Relaxed structures: Hf2Sn2S7Se

In Hf2Sn2S7Se, one Sn atom in 6 (next to 6 S) was replaced by In or Pb. All runs used one cell of 36 atoms, in which the atoms and the lattice relaxed.

Hf2Sn2S7Se (P3m1), relaxed in SCAN+rVV10 (VASP):
{"group": "P3m1", "cell": {"a": 3.661, "c": 24.142}, "sites": [["Hf", "1b", "1/3", "2/3", 0.1909], ["Hf", "1c", "2/3", "1/3", 0.4366], ["S", "1a", 0, 0, 0.2491], ["S", "1a", 0, 0, 0.4948], ["S", "1a", 0, 0, 0.7455], ["S", "1b", "1/3", "2/3", 0.3783], ["S", "1b", "1/3", "2/3", 0.8745], ["S", "1c", "2/3", "1/3", 0.1326], ["S", "1c", "2/3", "1/3", 0.6244], ["Se", "1a", 0, 0, 0.0028], ["Sn", "1b", "1/3", "2/3", 0.685], ["Sn", "1c", "2/3", "1/3", 0.9355]]}

In substituting for Sn (next to 6 S) in Hf2Sn2S7Se (P3m1), 1 in 6, spin-polarized, relaxed in r2SCAN+D3(BJ) (VASP):
{"group": "P31m", "cell": {"a": 6.336, "c": 23.867}, "sites": [["Hf", "1a", 0, 0, 0.8089], ["Hf", "2b", "1/3", "2/3", 0.8089], ["Hf", "3c", 0, 0.3333, 0.5621], ["In", "1a", 0, 0, 0.3141], ["S", "1a", 0, 0, 0.1286], ["S", "1a", 0, 0, 0.6217], ["S", "2b", "1/3", "2/3", 0.1285], ["S", "2b", "1/3", "2/3", 0.6217], ["S", "3c", 0, 0.3333, 0.8685], ["S", "3c", 0, 0.3403, 0.3757], ["S", "3c", 0, 0.6597, 0.2518], ["S", "3c", 0, 0.6667, 0.7498], ["S", "3c", 0, 0.6668, 0.5031], ["Se", "3c", 0, 0.6667, 0.9984], ["Sn", "2b", "1/3", "2/3", 0.314], ["Sn", "3c", 0, 0.3333, 0.0674]]}

In substituting for Sn (next to 6 S) in Hf2Sn2S7Se (P3m1), 1 in 6, spin-polarized, relaxed in rev-vdW-DF2 (VASP):
{"group": "P31m", "cell": {"a": 6.348, "c": 23.695}, "sites": [["Hf", "1a", 0, 0, 0.8091], ["Hf", "2b", "1/3", "2/3", 0.8091], ["Hf", "3c", 0, 0.3333, 0.5622], ["In", "1a", 0, 0, 0.3135], ["S", "1a", 0, 0, 0.1309], ["S", "1a", 0, 0, 0.6228], ["S", "2b", "1/3", "2/3", 0.1308], ["S", "2b", "1/3", "2/3", 0.6228], ["S", "3c", 0, 0.3334, 0.8696], ["S", "3c", 0, 0.3399, 0.3765], ["S", "3c", 0, 0.6604, 0.2494], ["S", "3c", 0, 0.6667, 0.749], ["S", "3c", 0, 0.6668, 0.5022], ["Se", "3c", 0, 0.6668, 0.9968], ["Sn", "2b", "1/3", "2/3", 0.3133], ["Sn", "3c", 0, 0.3333, 0.0682]]}

Pb substituting for Sn (next to 6 S) in Hf2Sn2S7Se (P3m1), 1 in 6, relaxed in r2SCAN+D3(BJ) (VASP):
{"group": "P31m", "cell": {"a": 6.36, "c": 23.885}, "sites": [["Hf", "1a", 0, 0, 0.1903], ["Hf", "2b", "1/3", "2/3", 0.1903], ["Hf", "3c", 0, 0.3333, 0.4365], ["Pb", "1a", 0, 0, 0.6865], ["S", "1a", 0, 0, 0.3774], ["S", "1a", 0, 0, 0.8733], ["S", "2b", "1/3", "2/3", 0.3774], ["S", "2b", "1/3", "2/3", 0.8735], ["S", "3c", 0, 0.3333, 0.1312], ["S", "3c", 0, 0.3446, 0.6238], ["S", "3c", 0, 0.655, 0.7491], ["S", "3c", 0, 0.6667, 0.2492], ["S", "3c", 0, 0.6668, 0.4954], ["Se", "3c", 0, 0.6667, 0.0024], ["Sn", "2b", "1/3", "2/3", 0.6864], ["Sn", "3c", 0, 0.3332, 0.9347]]}

Pb substituting for Sn (next to 6 S) in Hf2Sn2S7Se (P3m1), 1 in 6, relaxed in rev-vdW-DF2 (VASP):
{"group": "P31m", "cell": {"a": 6.377, "c": 23.72}, "sites": [["Hf", "1a", 0, 0, 0.8096], ["Hf", "2b", "1/3", "2/3", 0.8096], ["Hf", "3c", 0, 0.3333, 0.5634], ["Pb", "1a", 0, 0, 0.3133], ["S", "1a", 0, 0, 0.1289], ["S", "1a", 0, 0, 0.6234], ["S", "2b", "1/3", "2/3", 0.1287], ["S", "2b", "1/3", "2/3", 0.6234], ["S", "3c", 0, "1/3", 0.8696], ["S", "3c", 0, 0.3453, 0.3776], ["S", "3c", 0, 0.6547, 0.249], ["S", "3c", 0, "2/3", 0.7498], ["S", "3c", 0, 0.6668, 0.5035], ["Se", "3c", 0, 0.6667, 0.9962], ["Sn", "2b", "1/3", "2/3", 0.3133], ["Sn", "3c", 0, 0.3332, 0.0658]]}

Pb substituting for Sn (next to 6 S) in Hf2Sn2S7Se (P3m1), 1 in 6, relaxed in SCAN+rVV10 (VASP):
{"group": "P31m", "cell": {"a": 6.361, "c": 24.107}, "sites": [["Hf", "1a", 0, 0, 0.8094], ["Hf", "2b", "1/3", "2/3", 0.8095], ["Hf", "3c", 0, 0.3333, 0.5635], ["Pb", "1a", 0, 0, 0.3128], ["S", "1a", 0, 0, 0.1261], ["S", "1a", 0, 0, 0.6217], ["S", "2b", "1/3", "2/3", 0.1259], ["S", "2b", "1/3", "2/3", 0.6217], ["S", "3c", 0, 0.3332, 0.8676], ["S", "3c", 0, 0.3433, 0.376], ["S", "3c", 0, 0.6533, 0.2517], ["S", "3c", 0, 0.6666, 0.7514], ["S", "3c", 0, 0.6667, 0.5055], ["Se", "3c", 0, 0.6667, 0.998], ["Sn", "2b", "1/3", "2/3", 0.3144], ["Sn", "3c", 0, 0.3333, 0.0652]]}
